Relaxed structures from a DFT study of interstitial Cl in HfSiO4 (I41/amd)

They can include metastable forms and reference structures, such as a clean host or a free molecule. Learned potentials proposed many of the starting structures, and made any amorphous part.

A periodic cell (ClHf42O168Si42, charge +4, atomic moments summing to 0.9 μB), relaxed in r2SCAN:
253
Lattice="-13.1625 0 5.9708 -6.5812 -13.1625 0 3.2906 3.2906 14.927" pbc="T T T"
O -4.533 -8.132 0.39
Si -3.292 -4.914 0.732
O -6.356 -10.196 1.07
O -6.676 -12.706 1.262
O -9.943 -12.704 1.813
O -3.282 -6.122 1.836
O -3.299 -3.718 1.83
Si -5.283 -10.207 2.246
Si -6.573 -4.913 2.241
Hf -3.339 -1.698 2.234
Cl -7.566 -12.613 2.494
O -7.781 -8.212 2.599
O -1.181 -1.801 2.652
O -5.365 -1.626 2.664
O -5.35 -8.61 2.775
O -7.828 -11.235 3.071
O -12.028 -11.517 3.337
O -7.788 -4.929 3.317
O -5.351 -4.92 3.312
O -5.294 -11.316 3.398
Hf -9.868 -4.922 3.731
Si -6.591 -1.635 3.738
Hf -10.076 -11.452 3.763
Si -6.694 -8.26 3.783
Hf -3.291 -4.903 3.762
O -9.861 -9.43 4.146
O -9.859 -7.008 4.128
O -3.306 -7.033 4.119
O -3.295 -2.83 4.139
O -3.215 -0.391 4.105
O -9.867 -2.858 4.154
O 0.009 -0.396 4.737
O -13.171 -9.466 4.817
O -6.713 -9.48 4.843
O -13.173 -7.045 4.818
O -6.533 -7.017 4.768
O -6.577 -2.852 4.813
O -6.596 -0.416 4.816
Si -9.857 -8.205 5.226
Hf -13.155 -4.993 5.203
Hf -6.584 -4.916 5.215
Si -9.858 -1.641 5.226
Si -3.261 -1.605 5.216
Hf -13.214 -11.527 5.259
Hf -6.509 -11.507 5.354
O -17.741 -11.673 5.636
O -11.091 -11.505 5.639
O -8.636 -11.521 5.558
O -11.089 -4.955 5.635
O -8.654 -4.943 5.63
O -4.505 -4.928 5.622
O -2.08 -4.932 5.625
O -15.277 -11.471 5.692
O -15.259 -8.26 6.332
O -4.519 -8.289 6.26
O -11.076 -8.232 6.294
O -8.638 -8.197 6.297
O -11.081 -1.634 6.309
O -8.653 -1.631 6.32
O -4.489 -1.596 6.279
O -2.043 -1.632 6.288
Si -16.518 -11.635 6.682
Si -9.827 -11.515 6.692
Hf -13.122 -8.252 6.697
Hf -6.576 -8.21 6.75
Si -9.87 -4.952 6.711
Si -3.294 -4.931 6.71
Hf -13.129 -1.839 6.692
Hf -6.564 -1.65 6.717
O -13.164 -10.309 7.137
O -13.174 -6.207 7.133
O -6.581 -6.151 7.105
O -13.141 -3.802 7.115
O -6.587 -3.718 7.115
O -6.593 0.431 7.131
O 0.026 0.427 7.135
O -6.543 -10.323 7.152
O -16.845 -10.29 7.694
O -9.824 -10.298 7.766
O -9.871 -6.164 7.794
O -3.304 -6.156 7.775
O -9.878 -3.73 7.787
O -3.293 -3.709 7.781
O -3.249 0.435 7.769
O -9.866 0.446 7.866
Si -13.142 -11.524 8.218
Hf -9.855 -8.23 8.21
Hf -3.288 -8.223 8.202
Hf -16.302 -8.086 8.211
Si -13.163 -5.005 8.222
Si -6.591 -4.936 8.194
Hf -9.839 -1.694 8.216
Hf -3.282 -1.636 8.205
Si 0.03 1.626 8.249
O -11.926 -8.256 8.613
O -14.34 -8.244 8.619
O -7.784 -8.237 8.615
O -5.364 -8.227 8.609
O -11.936 -1.664 8.601
O -7.791 -1.644 8.627
O -5.359 -1.634 8.607
O -1.206 -1.643 8.626
O -14.382 -11.491 9.276
O -11.929 -11.527 9.289
O -14.387 -4.956 9.287
O -11.949 -4.966 9.292
O -7.807 -4.941 9.275
O -5.375 -4.935 9.266
O -1.195 1.634 9.302
O 1.243 1.629 9.319
Si -13.117 -8.252 9.712
Si -6.573 -8.231 9.702
Hf -9.874 -4.964 9.702
Hf -3.308 -4.918 9.673
Si -13.113 -1.714 9.721
Si -6.567 -1.64 9.701
Si 0.003 -1.646 9.719
Hf -3.262 1.646 9.691
Hf -16.339 -11.623 9.855
O -16.37 -9.474 10.07
O -9.869 -9.452 10.104
O -9.877 -7.026 10.108
O -3.315 -6.994 10.102
O -9.88 -2.887 10.113
O -3.293 -2.845 10.103
O -3.281 -0.416 10.1
O -9.873 -0.471 10.151
O -13.15 -9.466 10.783
O -6.572 -9.444 10.786
O -13.156 -7.029 10.776
O -6.585 -7.013 10.775
O -13.116 -2.878 10.823
O -6.574 -2.855 10.776
O -6.582 -0.418 10.776
O 0.011 -0.43 10.801
Si -16.444 -8.266 11.175
Si -9.884 -8.24 11.189
Si -3.322 -8.207 11.172
Hf -13.156 -4.967 11.209
Hf -6.601 -4.927 11.168
Si -9.872 -1.701 11.224
Si -3.289 -1.629 11.184
Hf -6.515 1.636 11.224
Hf 0.019 1.643 11.219
O -11.095 -4.952 11.607
O -8.667 -4.944 11.603
O -4.535 -4.906 11.567
O -2.09 -4.903 11.589
O -4.478 1.655 11.61
O -2.049 1.661 11.614
O 2.086 1.672 11.647
O -15.2 -11.561 11.65
O -17.617 -11.547 11.665
O -15.241 -8.236 12.262
O -11.097 -8.239 12.274
O -8.667 -8.233 12.265
O -4.524 -8.209 12.283
O -11.095 -1.654 12.289
O -8.654 -1.671 12.29
O -4.504 -1.614 12.267
O -2.076 -1.626 12.274
Si -3.322 -4.89 12.627
Hf -13.168 -8.237 12.693
Hf -6.621 -8.219 12.659
Si -9.881 -4.943 12.687
Hf -13.152 -1.686 12.734
Hf -6.579 -1.648 12.687
Hf 0.001 -1.644 12.69
Si -3.262 1.67 12.689
Si -9.822 1.625 12.757
O -13.156 -10.308 13.108
O -6.563 -10.276 13.129
O -13.174 -6.163 13.095
O -6.604 -6.158 13.092
O -13.171 -3.735 13.114
O -6.603 -3.718 13.087
O -6.558 0.426 13.111
O 0.023 0.44 13.123
O -3.334 -6.102 13.715
O -3.337 -3.682 13.73
O -16.421 -10.304 13.795
O -9.858 -10.287 13.778
O -9.884 -6.157 13.77
O -9.888 -3.728 13.769
O -9.843 0.41 13.815
O -3.277 0.455 13.77
Hf -3.323 -8.161 14.095
Hf -9.902 -8.218 14.174
Si -13.179 -4.955 14.187
Si -6.639 -4.934 14.155
Hf -9.86 -1.661 14.207
Hf -3.291 -1.584 14.157
Si -6.575 1.641 14.194
Si 0.018 1.662 14.196
O -14.392 -8.223 14.59
O -11.963 -8.223 14.599
O -7.812 -8.203 14.569
O -11.944 -1.65 14.608
O -7.788 -1.642 14.597
O -5.349 -1.648 14.599
O -1.22 -1.639 14.594
O -5.333 -8.18 14.676
O -5.414 -4.941 15.235
O -14.396 -4.947 15.259
O -11.967 -4.948 15.27
O -7.828 -4.928 15.262
O -7.787 1.641 15.28
O -1.203 1.648 15.277
O -5.359 1.652 15.271
O 1.231 1.665 15.297
Hf -3.395 -4.82 15.525
Si -13.183 -8.22 15.674
Si -6.628 -8.171 15.656
Hf -9.907 -4.937 15.668
Si -6.572 -1.631 15.671
Hf -9.851 1.643 15.718
Hf -3.301 1.661 15.673
O -16.469 -9.434 16.09
O -9.898 -9.438 16.097
O -9.907 -7.007 16.095
O -9.877 -2.87 16.093
O -3.253 -2.865 16.11
O -9.865 -0.43 16.119
O -3.286 -0.418 16.08
O -6.575 -2.854 16.747
O -13.186 -9.434 16.76
O -13.189 -7.01 16.766
O -6.673 -6.993 16.773
O -13.168 -2.863 16.767
O -6.577 -0.425 16.762
Si -9.952 -8.221 17.164
Hf -13.184 -4.93 17.168
Hf -6.631 -4.892 17.157
Si -9.871 -1.657 17.176
Hf -6.576 1.647 17.172
O -11.116 -4.959 17.592
O -8.673 -4.947 17.587
O -4.506 1.65 17.58
O -8.646 1.681 17.618
O -15.278 -8.198 18.243
O -11.141 -8.221 18.27
O -11.083 -1.667 18.263
O -8.653 -1.672 18.256
Hf -13.199 -8.229 18.629
Si -9.896 -4.962 18.657
Si -9.863 1.678 18.695
O -13.247 -6.17 19.123
O -13.169 -3.724 19.088
O -6.558 2.873 19.081
O -9.857 0.421 19.747
O -9.88 2.874 19.818
Si -13.205 -4.929 20.174
O -11.937 -1.645 20.575

A periodic cell (ClHf42O168Si42, charge -3), relaxed in r2SCAN:
253
Lattice="-13.1625 0 5.9708 -6.5812 -13.1625 0 3.2906 3.2906 14.927" pbc="T T T"
O -4.496 -8.247 0.349
Si -3.293 -4.938 0.745
O -6.577 -12.726 1.145
O -6.57 -10.295 1.168
O -9.879 -12.736 1.822
O -3.309 -6.165 1.813
O -3.31 -3.711 1.813
Si -6.574 -11.518 2.234
Hf -3.293 -1.649 2.234
Si -6.602 -4.923 2.255
O -5.375 -1.624 2.648
O -1.215 -1.626 2.607
O -7.768 -8.22 2.662
O -5.349 -8.233 2.662
O -11.941 -11.524 3.328
O -7.795 -11.518 3.306
O -7.814 -4.918 3.324
O -5.382 -4.926 3.335
Hf -9.869 -11.514 3.731
Si -6.558 -8.218 3.747
Hf -9.92 -4.929 3.714
Hf -3.301 -4.933 3.73
Si -6.588 -1.644 3.733
O -9.82 -9.444 4.149
O -9.853 -7.013 4.141
O -3.311 -7.041 4.118
O -9.865 -2.852 4.134
O -3.32 -2.826 4.109
O -3.279 -0.412 4.144
O -13.183 -9.465 4.823
O -6.584 -9.44 4.811
O -13.116 -7.043 4.826
O -6.558 -7.003 4.82
O -6.57 -2.855 4.816
O -6.603 -0.422 4.803
O -0.021 -0.417 4.766
Hf -13.166 -11.527 5.228
Hf -6.603 -11.511 5.219
Si -9.85 -8.226 5.222
Hf -13.148 -4.935 5.163
Hf -6.499 -4.926 5.249
Si -9.858 -1.638 5.213
Si -3.323 -1.636 5.22
O -2.104 -4.928 5.394
O -17.669 -11.514 5.637
O -15.236 -11.517 5.633
O -11.101 -11.518 5.65
O -8.687 -11.483 5.607
O -11.059 -4.94 5.619
O -8.618 -4.938 5.641
O -4.43 -4.925 5.67
O -11.07 -8.251 6.294
O -4.527 -8.268 6.287
O -15.222 -8.232 6.316
O -8.643 -8.216 6.308
O -2.121 -1.669 6.312
O -11.08 -1.631 6.281
O -8.647 -1.641 6.299
O -4.544 -1.595 6.278
Si -16.45 -11.516 6.713
Si -9.875 -11.523 6.72
Hf -13.146 -8.227 6.705
Hf -6.573 -8.221 6.728
Si -9.842 -4.941 6.698
Hf -13.16 -1.648 6.686
Hf -6.561 -1.645 6.734
Si -3.095 -4.918 6.807
O -0.174 0.512 7.026
O -13.161 -10.304 7.134
O -6.59 -10.27 7.142
O -13.113 -6.167 7.1
O -6.577 -6.155 7.147
O -13.117 -3.708 7.094
O -6.577 -3.714 7.149
O -6.595 0.433 7.129
O -16.446 -10.304 7.796
O -9.861 -10.302 7.798
O -9.87 -6.159 7.784
O -3.543 -6.203 7.831
O -9.868 -3.72 7.774
O -9.863 0.429 7.788
O -3.275 0.429 7.802
O -3.577 -3.662 7.851
Si -13.162 -11.518 8.212
Si -6.609 -11.522 8.185
Hf -16.437 -8.225 8.22
Hf -9.865 -8.226 8.206
Hf -3.321 -8.207 8.219
Si -13.136 -4.936 8.152
Si -6.597 -4.936 8.216
Hf -9.862 -1.651 8.197
Hf -3.226 -1.683 8.256
O -11.933 -8.254 8.602
O -5.387 -8.256 8.631
O -14.366 -8.237 8.611
O -7.811 -8.229 8.636
O -11.939 -1.615 8.581
O -7.79 -1.64 8.625
O -5.358 -1.598 8.633
O -1.146 -1.784 8.666
O -14.37 -4.944 9.184
O -11.926 -4.937 9.247
O -18.52 -11.519 9.28
O -14.379 -11.517 9.289
O -11.944 -11.516 9.288
O -7.832 -4.942 9.274
O -1.22 1.639 9.297
O 1.206 1.62 9.251
O -5.442 -4.948 9.357
Hf -16.454 -11.531 9.704
Si -13.147 -8.241 9.682
Si -6.595 -8.246 9.713
Hf -9.877 -4.93 9.697
Hf -3.389 -4.936 9.742
Si -13.158 -1.628 9.655
Si -6.57 -1.633 9.708
Hf -3.288 1.637 9.703
O -16.446 -9.461 10.117
O -9.885 -9.443 10.119
O -9.872 -7.01 10.113
O -9.859 -2.863 10.071
O -9.875 -0.436 10.099
O -3.274 -0.427 10.131
O -3.324 -7.016 10.15
O -3.319 -2.867 10.179
O -13.124 -7.011 10.725
O -13.157 -2.866 10.68
O -6.583 -9.465 10.784
O -13.162 -9.443 10.773
O -6.603 -7.026 10.789
O -6.58 -2.858 10.78
O 0.065 -0.463 10.787
O -6.583 -0.411 10.782
Hf -13.163 -4.919 11.104
Hf -13.165 -11.509 11.203
Si -16.467 -8.236 11.19
Si -9.877 -8.223 11.197
Si -3.298 -8.248 11.202
Hf -6.613 -4.93 11.2
Si -9.863 -1.663 11.18
Si -3.297 -1.631 11.226
Hf 0.005 1.586 11.175
O -17.68 -11.536 11.611
O -15.244 -11.518 11.6
O -11.084 -4.929 11.616
O -8.662 -4.896 11.596
O -4.538 -4.934 11.644
O -2.073 1.643 11.612
O 2.074 1.644 11.591
O -4.504 1.659 11.608
O -2.112 -4.967 11.665
O -11.099 -1.718 12.206
O -8.636 -1.647 12.225
O -15.256 -8.214 12.268
O -11.091 -8.194 12.278
O -8.654 -8.248 12.265
O -4.513 -8.245 12.284
O -4.526 -1.619 12.292
O -2.11 -1.593 12.33
Hf -13.2 -1.634 12.644
Hf -13.181 -8.169 12.669
Hf -6.585 -8.25 12.682
Si -9.866 -4.913 12.701
Si -3.321 -4.936 12.724
Hf -0.011 -1.657 12.674
Hf -6.617 -1.626 12.704
Si -9.876 1.636 12.689
Si -3.29 1.664 12.692
O -13.364 -6.147 12.976
O -13.296 -3.707 12.974
O -13.173 -10.269 13.102
O -6.579 -10.309 13.098
O -6.547 -6.167 13.093
O -6.57 -3.727 13.115
O -0.013 0.424 13.096
O -6.565 0.466 13.085
O -9.733 -6.157 13.73
Si -14.196 -4.897 13.733
O -16.459 -10.305 13.758
O -9.875 -10.276 13.764
O -3.306 -6.157 13.791
O -9.809 -3.698 13.79
O -3.295 -3.713 13.79
O -9.847 0.42 13.761
O -3.303 0.457 13.783
Hf -9.868 -8.186 14.185
Hf -3.29 -8.228 14.183
Si -6.5 -4.956 14.169
Hf -3.303 -1.625 14.193
Si -0.008 1.639 14.173
Si -6.583 1.674 14.174
Hf -10.004 -1.651 14.275
O -12.081 -1.189 14.272
O -7.776 -1.572 14.525
O -14.395 -8.18 14.595
O -11.955 -8.18 14.593
O -7.785 -8.236 14.588
O -5.358 -8.231 14.598
O -5.363 -1.635 14.612
O -1.227 -1.641 14.604
Cl -11.935 -5.069 15.065
O 1.21 1.641 15.247
O -7.675 -5.026 15.282
O -5.296 -4.94 15.256
O -7.793 1.665 15.257
O -5.367 1.659 15.257
O -1.224 1.652 15.254
O -14.476 -4.945 15.363
Si -13.176 -8.191 15.672
Si -6.575 -8.228 15.674
Hf -9.638 -4.85 15.748
Hf -3.258 -4.925 15.693
Si -12.895 -1.725 15.669
Si -6.616 -1.643 15.661
Hf -9.869 1.606 15.657
Hf -3.297 1.66 15.673
O -11.272 -2.301 15.965
O -16.457 -9.455 16.087
O -9.88 -9.432 16.086
O -9.805 -7.001 16.088
O -3.279 -2.855 16.107
O -9.777 -0.412 16.114
O -3.292 -0.416 16.096
O -9.156 -2.941 16.191
O -13.161 -9.434 16.733
O -6.521 -2.865 16.744
O -6.615 -0.427 16.749
O -13.2 -7.016 16.798
O -6.549 -7.018 16.761
O -13.396 -2.875 16.838
Si -9.982 -1.782 17.068
Si -9.858 -8.213 17.163
Hf -13.244 -4.891 17.215
Hf -6.525 -4.931 17.182
Hf -6.59 1.647 17.154
O -11.044 -4.871 17.579
O -4.512 1.643 17.576
O -8.646 1.679 17.582
O -8.58 -5.054 17.654
O -11.083 -8.212 18.235
O -15.246 -8.242 18.257
O -11.076 -1.685 18.331
O -8.716 -1.621 18.267
Hf -13.162 -8.22 18.644
Si -9.874 1.651 18.641
Si -9.852 -4.959 18.67
O -13.154 -6.155 19.094
O -13.174 -3.723 19.118
O -6.565 2.871 19.061
O -9.879 0.453 19.734
O -9.882 2.869 19.726
Si -13.15 -4.946 20.174
O -11.94 -1.646 20.586

A periodic cell (ClHf42O168Si42, charge -2, atomic moments summing to 0.7 μB), relaxed in r2SCAN:
253
Lattice="-13.1625 0 5.9708 -6.5812 -13.1625 0 3.2906 3.2906 14.927" pbc="T T T"
O -4.498 -8.229 0.321
Si -3.297 -4.952 0.743
O -6.587 -10.261 1.135
O -3.291 -6.177 1.814
O -3.331 -3.765 1.841
Si -6.547 -11.486 2.239
Si -6.585 -4.929 2.241
Hf -3.315 -1.666 2.238
Cl -1.494 0.15 2.242
O -5.415 -1.682 2.633
O -7.783 -8.191 2.678
O -5.354 -8.221 2.653
O -1.23 -2.222 2.762
O -7.805 -4.915 3.315
O -5.373 -4.938 3.324
O -11.964 -11.439 3.363
O -7.639 -10.96 3.474
Hf -9.803 -11.506 3.685
Hf -9.872 -4.931 3.732
Hf -3.29 -4.926 3.723
Si -6.601 -1.643 3.733
Si -6.558 -8.204 3.751
O -9.889 -9.412 4.136
O -3.288 -7.005 4.148
O -9.876 -2.855 4.139
O -9.863 -6.991 4.152
O -3.394 -2.893 4.183
O -3.359 -0.447 4.152
O -13.165 -9.417 4.821
O -13.15 -6.994 4.81
O -6.583 -6.965 4.81
O -6.593 -2.854 4.82
O -0.079 -0.465 4.785
O -6.578 -0.424 4.809
O -6.429 -9.34 4.912
Hf -13.124 -11.502 5.211
Hf -6.572 -11.455 5.198
Si -9.864 -8.213 5.223
Hf -13.155 -4.91 5.235
Hf -6.577 -4.919 5.229
Si -3.327 -1.653 5.226
Si -9.871 -1.643 5.225
O -17.564 -11.368 5.543
O -15.183 -11.513 5.642
O -8.643 -11.547 5.643
O -11.072 -4.943 5.626
O -8.646 -4.917 5.645
O -2.069 -4.929 5.646
O -11.086 -11.519 5.661
O -4.51 -4.952 5.654
O -15.229 -8.224 6.304
O -11.077 -8.213 6.311
O -8.644 -8.221 6.301
O -4.473 -8.181 6.34
O -11.067 -1.671 6.315
O -2.094 -1.672 6.297
O -8.648 -1.644 6.297
O -4.52 -1.64 6.336
Si -16.422 -11.497 6.698
Si -9.86 -11.526 6.712
Hf -13.157 -8.218 6.713
Hf -6.559 -8.204 6.731
Si -9.868 -4.927 6.717
Si -3.288 -4.934 6.721
Hf -6.589 -1.631 6.721
Hf -13.157 -1.582 6.765
O -19.188 -12.582 6.975
O -13.146 -10.288 7.138
O -6.582 -10.29 7.144
O -13.166 -6.163 7.141
O -6.581 -6.137 7.142
O -13.094 -3.75 7.081
O -6.576 -3.705 7.143
O -6.568 0.429 7.142
O 0.006 0.424 7.131
O -16.438 -10.296 7.801
O -9.851 -10.303 7.793
O -9.866 -6.145 7.796
O -3.273 -6.144 7.81
O -9.869 -3.716 7.805
O -3.294 -3.721 7.806
O -9.835 0.439 7.772
O -3.282 0.428 7.806
Si -13.152 -11.51 8.207
Hf -16.447 -8.228 8.213
Hf -9.867 -8.226 8.201
Hf -3.285 -8.217 8.22
Si -13.162 -4.924 8.203
Si -6.58 -4.922 8.218
Hf -9.895 -1.627 8.199
Hf -3.297 -1.644 8.206
Si 0.003 1.641 8.203
O -14.375 -8.231 8.63
O -11.939 -8.226 8.625
O -7.799 -8.22 8.634
O -5.361 -8.218 8.636
O -11.972 -1.621 8.638
O -7.809 -1.643 8.626
O -5.37 -1.644 8.639
O -1.222 -1.645 8.617
O -18.484 -11.526 9.314
O -14.364 -11.509 9.293
O -11.937 -11.515 9.29
O -14.371 -4.977 9.298
O -11.946 -4.927 9.291
O -7.796 -4.926 9.297
O -5.362 -4.93 9.296
O -1.212 1.642 9.289
O 1.22 1.646 9.284
Hf -16.45 -11.513 9.702
Hf -9.867 -11.517 9.695
Si -13.155 -8.229 9.703
Si -6.581 -8.224 9.711
Hf -9.877 -4.927 9.701
Hf -3.283 -4.931 9.707
Si -13.202 -1.743 9.715
Si -6.594 -1.644 9.706
Si -0.004 -1.646 9.692
O -16.448 -9.436 10.131
O -9.88 -9.441 10.104
O -9.878 -7.005 10.107
O -3.289 -7.004 10.123
O -9.887 -2.855 10.122
O -3.287 -2.857 10.115
O -9.863 -0.422 10.11
O -3.296 -0.426 10.118
O -13.154 -9.446 10.782
O -6.58 -9.445 10.783
O -13.148 -7.02 10.79
O -6.579 -7.004 10.784
O -6.59 -2.859 10.787
O -6.587 -0.427 10.785
O -0.004 -0.429 10.767
O -13.047 -2.887 10.868
Hf -13.159 -11.516 11.192
Si -16.443 -8.215 11.204
Si -9.872 -8.224 11.182
Si -3.293 -8.222 11.205
Hf -13.159 -4.943 11.204
Hf -6.574 -4.936 11.202
Si -9.875 -1.634 11.194
Si -3.293 -1.642 11.195
Hf -0.003 1.644 11.193
O -17.653 -11.514 11.618
O -15.222 -11.513 11.618
O -11.082 -4.946 11.609
O -8.649 -4.933 11.612
O -4.497 -4.917 11.603
O -2.065 -4.925 11.609
O -2.081 1.643 11.6
O -4.509 1.653 11.606
O 2.067 1.652 11.597
O -8.653 -8.229 12.246
O -15.219 -8.222 12.275
O -11.086 -8.226 12.268
O -4.511 -8.221 12.275
O -11.079 -1.608 12.287
O -8.653 -1.64 12.271
O -4.513 -1.647 12.27
O -2.075 -1.64 12.27
Si -16.442 -11.51 12.693
Hf -13.157 -8.228 12.689
Hf -6.569 -8.232 12.702
Si -9.868 -4.931 12.687
Si -3.283 -4.924 12.687
Hf -13.17 -1.636 12.673
Hf -6.583 -1.644 12.69
Hf 0.003 -1.644 12.68
Si -3.293 1.646 12.685
O -13.158 -10.3 13.104
O -6.61 -10.318 13.105
O -13.158 -6.155 13.107
O -6.543 -6.14 13.091
O -13.163 -3.721 13.128
O -6.577 -3.715 13.106
O -6.58 0.428 13.104
O 0 0.418 13.069
O -16.446 -10.291 13.771
O -9.866 -10.297 13.76
O -9.882 -6.145 13.764
O -3.288 -6.136 13.76
O -9.868 -3.712 13.763
O -3.289 -3.705 13.763
O -9.856 0.439 13.776
O -3.315 0.424 13.753
Hf -9.874 -8.221 14.169
Hf -3.223 -8.221 14.208
Si -13.157 -4.94 14.19
Si -6.567 -4.937 14.183
Hf -9.875 -1.636 14.179
Hf -3.291 -1.64 14.184
Si -6.58 1.645 14.183
Si -0.013 1.613 14.178
O -7.818 -8.108 14.506
O -5.397 -8.306 14.62
O -14.379 -8.226 14.596
O -11.951 -8.219 14.584
O -1.219 -1.654 14.584
O -11.944 -1.645 14.594
O -7.799 -1.647 14.592
O -5.37 -1.65 14.592
O -1.253 1.545 15.22
O -14.373 -4.944 15.27
O -11.937 -4.941 15.266
O -7.788 -4.946 15.255
O -5.356 -4.925 15.268
O -7.799 1.649 15.26
O -5.367 1.643 15.262
O 1.194 1.581 15.252
Si -6.674 -8.263 15.66
Si -13.159 -8.226 15.671
Hf -9.858 -4.935 15.674
Hf -3.282 -4.935 15.675
Si -6.584 -1.65 15.675
Hf -9.874 1.653 15.68
Hf -3.286 1.652 15.681
O -16.456 -9.435 16.088
O -9.905 -9.43 16.075
O -9.854 -7.004 16.081
O -9.866 -2.856 16.08
O -3.285 -2.854 16.088
O -9.873 -0.424 16.086
O -3.31 -0.431 16.078
O -7.155 -9.454 16.641
O -13.161 -9.444 16.743
O -13.155 -7.005 16.743
O -6.551 -7.033 16.737
O -13.165 -2.861 16.744
O -6.59 -0.427 16.746
O -6.581 -2.866 16.753
Si -9.846 -8.22 17.168
Hf -6.558 -4.953 17.177
Hf -13.148 -4.932 17.168
Si -9.871 -1.642 17.165
Hf -6.591 1.651 17.171
O -11.07 -4.919 17.573
O -8.644 -4.925 17.575
O -8.667 1.66 17.578
O -4.537 1.654 17.591
O -15.226 -8.226 18.236
O -11.083 -8.223 18.23
O -11.094 -1.649 18.233
O -8.652 -1.641 18.238
Hf -13.133 -8.208 18.651
Si -9.857 -4.92 18.659
Si -9.888 1.65 18.663
O -13.114 -6.121 19.04
O -13.156 -3.708 19.071
O -6.592 2.872 19.079
O -9.883 0.419 19.71
O -9.904 2.867 19.733
Si -13.149 -4.929 20.146
O -11.951 -1.647 20.562
